Relaxed structures: CoSi

In CoSi, one Co atom in 16 was replaced by Mn, Ni or Zn. All runs used one cell of 32 atoms, in which the atoms and the lattice relaxed.

Mn substituting for Co in CoSi (P213), 1 in 16, spin-polarized, relaxed in PBEsol (VASP):
{"group": "R3", "cell": {"a": 12.432, "c": 7.607}, "sites": [["Co", "9b", 0.0002, 0.5006, 0.3954], ["Co", "9b", 0.0478, 0.7018, 0.2025], ["Co", "9b", 0.0492, 0.2044, 0.2044], ["Co", "9b", 0.1318, 0.0139, 0.8683], ["Co", "9b", 0.1531, 0.4501, 0.2005], ["Mn", "3a", 0, 0, 0.3902], ["Si", "3a", 0, 0, 0.0912], ["Si", "9b", 0.0218, 0.8864, 0.6341], ["Si", "9b", 0.0226, 0.3865, 0.6346], ["Si", "9b", 0.0315, 0.8123, 0.9691], ["Si", "9b", 0.1659, 0.8323, 0.4277], ["Si", "9b", 0.1876, 0.7193, 0.9695]]}

Zn substituting for Co in CoSi (P213), 1 in 16, spin-polarized, relaxed in PBEsol (VASP):
{"group": "R3", "cell": {"a": 12.457, "c": 7.668}, "sites": [["Co", "9b", 0.0485, 0.6992, 0.4487], ["Co", "9b", 0.0499, 0.1986, 0.4519], ["Co", "9b", 0.135, 0.0151, 0.1181], ["Co", "9b", 0.1591, 0.4567, 0.4491], ["Co", "9b", 0.1643, 0.3341, 0.9783], ["Si", "3a", 0, 0, 0.3351], ["Si", "9b", 0.0026, 0.501, 0.3418], ["Si", "9b", 0.0187, 0.3837, 0.8854], ["Si", "9b", 0.0211, 0.8789, 0.8994], ["Si", "9b", 0.0301, 0.8126, 0.2201], ["Si", "9b", 0.1826, 0.7232, 0.2112], ["Zn", "3a", 0, 0, 0.6527]]}
